Relaxed structures: HgZnS2

In HgZnS2, one Hg atom in 9 (site 3 of 3) was replaced by Al, Ga or Ag. All runs used one cell of 36 atoms, in which the atoms and the lattice relaxed.

HgZnS2 (P3m1), relaxed in PBEsol (VASP):
{"group": "P3m1", "cell": {"a": 3.948, "c": 19.752}, "sites": [["Hg", "1a", 0, 0, 0.1748], ["Hg", "1a", 0, 0, 0.8417], ["Hg", "1b", "1/3", "2/3", 0.661], ["S", "1a", 0, 0, 0.3018], ["S", "1a", 0, 0, 0.6073], ["S", "1a", 0, 0, 0.9688], ["S", "1b", "1/3", "2/3", 0.1208], ["S", "1b", "1/3", "2/3", 0.4549], ["S", "1b", "1/3", "2/3", 0.7874], ["Zn", "1a", 0, 0, 0.4904], ["Zn", "1b", "1/3", "2/3", 0.0037], ["Zn", "1b", "1/3", "2/3", 0.3374]]}

Al substituting for Hg (site 3 of 3) in HgZnS2 (P3m1), 1 in 9, relaxed in PBEsol (VASP):
{"group": "P31m", "cell": {"a": 6.795, "c": 19.798}, "sites": [["Al", "1a", 0, 0, 0.3476], ["Hg", "2b", "1/3", "2/3", 0.3351], ["Hg", "3c", 0, 0.6628, 0.8245], ["Hg", "3c", 0, 0.6805, 0.1593], ["S", "1a", 0, 0, 0.2331], ["S", "1a", 0, 0, 0.5464], ["S", "1a", 0, 0, 0.8768], ["S", "2b", "1/3", "2/3", 0.2107], ["S", "2b", "1/3", "2/3", 0.5416], ["S", "2b", "1/3", "2/3", 0.8806], ["S", "3c", 0, 0.6648, 0.6967], ["S", "3c", 0, 0.6709, 0.0323], ["S", "3c", 0, 0.6901, 0.3901], ["Zn", "1a", 0, 0, 0.6645], ["Zn", "1a", 0, 0, 0.9931], ["Zn", "2b", "1/3", "2/3", 0.6606], ["Zn", "2b", "1/3", "2/3", 0.9977], ["Zn", "3c", 0, 0.6714, 0.509]]}

Ga substituting for Hg (site 3 of 3) in HgZnS2 (P3m1), 1 in 9, relaxed in PBEsol (VASP) (doubtful):
{"group": "P31m", "cell": {"a": 6.804, "c": 19.789}, "sites": [["Ga", "1a", 0, 0, 0.3477], ["Hg", "2b", "1/3", "2/3", 0.335], ["Hg", "3c", 0, 0.6634, 0.8247], ["Hg", "3c", 0, 0.6804, 0.1592], ["S", "1a", 0, 0, 0.2315], ["S", "1a", 0, 0, 0.5461], ["S", "1a", 0, 0, 0.877], ["S", "2b", "1/3", "2/3", 0.2107], ["S", "2b", "1/3", "2/3", 0.542], ["S", "2b", "1/3", "2/3", 0.8803], ["S", "3c", 0, 0.6651, 0.6967], ["S", "3c", 0, 0.6704, 0.0322], ["S", "3c", 0, 0.6865, 0.3902], ["Zn", "1a", 0, 0, 0.6643], ["Zn", "1a", 0, 0, 0.9935], ["Zn", "2b", "1/3", "2/3", 0.661], ["Zn", "2b", "1/3", "2/3", 0.9975], ["Zn", "3c", 0, 0.6709, 0.5092]]}

Ag substituting for Hg (site 3 of 3) in HgZnS2 (P3m1), 1 in 9, relaxed in PBEsol (VASP):
{"group": "P31m", "cell": {"a": 6.805, "c": 19.746}, "sites": [["Ag", "1a", 0, 0, 0.3404], ["Hg", "2b", "1/3", "2/3", 0.3406], ["Hg", "3c", 0, 0.6665, 0.8246], ["Hg", "3c", 0, 0.6738, 0.1594], ["S", "1a", 0, 0, 0.2172], ["S", "1a", 0, 0, 0.5442], ["S", "1a", 0, 0, 0.8794], ["S", "2b", "1/3", "2/3", 0.2135], ["S", "2b", "1/3", "2/3", 0.5441], ["S", "2b", "1/3", "2/3", 0.8796], ["S", "3c", 0, 0.6666, 0.032], ["S", "3c", 0, 0.6666, 0.6978], ["S", "3c", 0, 0.6751, 0.3909], ["Zn", "1a", 0, 0, 0.6616], ["Zn", "1a", 0, 0, 0.9965], ["Zn", "2b", "1/3", "2/3", 0.6618], ["Zn", "2b", "1/3", "2/3", 0.9968], ["Zn", "3c", 0, 0.6661, 0.5079]]}
